Crystal record: Y2Si2O7 (Fd-3m)

This crystal was modelled from Y2Ti2O7 (Fd-3m) by replacing Ti by Si.

How was it computed?
r2SCAN: meta-GGA DFT (VASP), gave the structure
HSE06: hybrid DFT (VASP), at the r2SCAN geometry

Computing times, on virtual CPUs of a shared server
Method | k-points | One run
r2SCAN (VASP) | 4×4×4 | not given
r2SCAN (GPAW) | 4×4×4 | 13 min on 8 CPUs
mBJ (VASP) | 4×4×4 | not given
HSE06 (VASP) | 2×2×2 | not given
One run is the wall time to compute the 22-atom cell from scratch, at fixed geometry with those k-points, plus any analysis of its bands, orbitals and charges, which differs between methods.

The HSE06 k-mesh misses a band edge, which was reached by a step of 0.13 eV along the r2SCAN bands.

Where are the atoms?
The crystal is cubic (Fd-3m). Its primitive cell in extended XYZ format, in Å:
22
Lattice="0 4.8088 4.8088 4.8088 0 4.8088 4.8088 4.8088 0" pbc="T T T"
O 2.404 2.404 2.404
O 0 0 0
O 7.213 5.343 7.213
O 4.809 2.939 4.809
O 7.213 7.213 5.343
O 5.343 7.213 7.213
O 9.084 7.213 7.213
O 7.213 7.213 9.084
O 7.213 9.084 7.213
O 2.939 4.809 4.809
O 6.679 4.809 4.809
O 4.809 6.679 4.809
O 4.809 4.809 2.939
O 4.809 4.809 6.679
Si 3.607 3.607 6.011
Si 3.607 6.011 3.607
Si 6.011 3.607 3.607
Si 6.011 6.011 6.011
Y 3.607 3.607 1.202
Y 3.607 1.202 3.607
Y 1.202 3.607 3.607
Y 1.202 1.202 1.202

What is known of its stability?
At 0 K, the machine-learned potential SevenNet-0 finds no imaginary vibration at the zone centre.

What does the calculation predict?
Band gap (eV): r2SCAN gives 5.55, HSE06 gives 6.73
Formation energy (eV/atom): r2SCAN gives −3.407
Volume per atom (Å³): r2SCAN gives 10.11
Harmonic-mean electron mass (m_e): r2SCAN gives 1.307

In r2SCAN the gap is indirect; the valence edge is mainly O p; the conduction edge is mainly Y d.

What has been measured?
A sample of this composition has been made, with a cell that fits C2/m (quoted by Bodenschatz et al., 2024).